Relaxed structures: Mo4S4SeTe3

The amount of Cl in Mo4S4SeTe3 was varied, by putting it in place of one S atom (site 3 of 4) in cells of 36 and 12 atoms. In each cell the atoms and the lattice relaxed.

Mo4S4SeTe3 (P3m1), relaxed in PBE+D3(BJ) (VASP):
{"group": "P3m1", "cell": {"a": 3.292, "c": 25.529}, "sites": [["Mo", "1b", "1/3", "2/3", 0.3734], ["Mo", "1b", "1/3", "2/3", 0.8911], ["Mo", "1c", "2/3", "1/3", 0.1191], ["Mo", "1c", "2/3", "1/3", 0.613], ["S", "1b", "1/3", "2/3", 0.0611], ["S", "1c", "2/3", "1/3", 0.314], ["S", "1c", "2/3", "1/3", 0.4328], ["S", "1c", "2/3", "1/3", 0.9492], ["Se", "1b", "1/3", "2/3", 0.5481], ["Te", "1b", "1/3", "2/3", 0.1946], ["Te", "1b", "1/3", "2/3", 0.688], ["Te", "1c", "2/3", "1/3", 0.8157]]}

Cl substituting for S (site 3 of 4) in Mo4S4SeTe3 (P3m1), 8.33% Cl, relaxed in PBE+D3(BJ) (VASP):
{"group": "P31m", "cell": {"a": 5.701, "c": 25.556}, "sites": [["Cl", "1a", 0, 0, 0.0611], ["Mo", "1a", 0, 0, 0.3735], ["Mo", "1a", 0, 0, 0.8904], ["Mo", "2b", "1/3", "2/3", 0.3734], ["Mo", "2b", "1/3", "2/3", 0.8903], ["Mo", "3c", 0, 0.3334, 0.6126], ["Mo", "3c", 0, 0.3511, 0.1203], ["S", "2b", "1/3", "2/3", 0.0613], ["S", "3c", 0, 0.3329, 0.3141], ["S", "3c", 0, 0.3336, 0.4328], ["S", "3c", 0, 0.3337, 0.9484], ["Se", "1a", 0, 0, 0.5478], ["Se", "2b", "1/3", "2/3", 0.5478], ["Te", "1a", 0, 0, 0.1938], ["Te", "1a", 0, 0, 0.6876], ["Te", "2b", "1/3", "2/3", 0.1979], ["Te", "2b", "1/3", "2/3", 0.6876], ["Te", "3c", 0, 0.3333, 0.8149]]}

Cl substituting for S (site 3 of 4) in Mo4S4SeTe3 (P3m1), 25% Cl, relaxed in PBE+D3(BJ) (VASP):
12
Lattice="3.2898 0 0 -1.6449 2.8491 0 0 0 25.8163" pbc="T T T"
Cl 0 1.899 1.519
Mo 1.645 0.95 3.23
Te 0 1.899 5.125
S 1.645 0.95 8.173
Mo 0 1.899 9.69
S 1.645 0.95 11.208
Se 0 1.899 14.148
Mo 1.645 0.95 15.805
Te 0 1.899 17.721
Te 1.645 0.95 20.978
Mo 0 1.899 22.907
S 1.645 0.95 24.393
